Crystal record: Ag6CuNiIn4 (Cm)

This crystal was built from Ag3CuIn2 (Amm2; itself made from Ag by substitution) by replacing 50% of the Cu by Ni in an ordered pattern.

Method
We optimised the atoms and lattice with plane-wave PBEsol, keeping the symmetry. For comparison we relaxed it with the hybrid HSE06, the machine-learned potential SevenNet-0 and r2SCAN.

Computing times, on virtual CPUs of a shared AMD EPYC server
Method | k-points | One run
PBEsol | 6×6×4 | 2.4 min on 1 CPU
r2SCAN | 6×6×4 | 1.8 min on 1 CPU
HSE06 | 6×6×4 | 1.9 min on 8 CPUs
HISS | 6×6×4 | 2.2 min on 8 CPUs
SevenNet-0 | n/a | under 1 s on 1 CPU
One run is the wall time to compute the 12-atom cell from scratch, at fixed geometry with those k-points, plus any analysis of its bands, orbitals and charges, which differs between methods.

PBEsol: This metal's shear constants change too much with the k-mesh or smearing to give. The properties listed below are for a state with no moment on Ni. HSE06 tends to make a metal's bands too wide and its moments too large, so a GGA is often nearer to measurement. The density of states is a broadened average over interpolated bands, and can be 20% or more from the value at the Fermi level itself.

Structure
Monoclinic, Cm (No. 8), with a = 6.277 Å, b = 9.186 Å, c = 7.327 Å, β = 102.4°
Ni 2a (0.131, 0, 0.448)
Cu 2a (0.597, 0, 0.462)
Ag 2a (0.947, 0, 0.770), 2a (0.441, 0, 0.781), 4b (0.220, 0.253, 0.880), 4b (0.053, 0.252, 0.213)
In 4b (0.384, 0.253, 0.539), 2a (0.789, 0, 0.144), 2a (0.280, 0, 0.131)

Stability
At 0 K, PBEsol finds no imaginary vibration at the zone centre.

Properties
Formation energy (eV/atom): PBEsol gives −0.019, HSE06 gives −0.040, SevenNet-0 gives −0.006, r2SCAN gives 0.000
Volume per atom (Å³): PBEsol gives 17.19, HSE06 gives 18.01, SevenNet-0 gives 18.31, r2SCAN gives 17.72
Bulk modulus (GPa): PBEsol gives 102, SevenNet-0 gives 81, r2SCAN gives 90
Density of states within 0.4 eV of E_F (states/eV per atom): PBEsol gives 0.34, HSE06 gives 0.25, r2SCAN gives 0.32

It has no band gap in PBEsol. It has none in HSE06 or HISS either. With 8×8×5 k-points in place of 6×6×4, PBEsol gives a density of states within 0.4 eV of E_F of 0.30 states/eV per atom.